Relaxed structures: ZrO2

In ZrO2, every Zr atom was replaced by Ti or Hf. Each began in the structure of ZrO2, and the atoms and the lattice relaxed within its symmetry.

TiO2 (Pca21), held on the lattice of ZrO2, relaxed in PBE (VASP):
{"group": "Pca2_1", "cell": {"a": 5.324, "b": 5.102, "c": 5.13}, "sites": [["O", "4a", 0.1251, 0.9635, 0.1264], ["O", "4a", 0.1267, 0.5529, 0.4661], ["Ti", "4a", 0.1189, 0.7581, 0.7635]]}
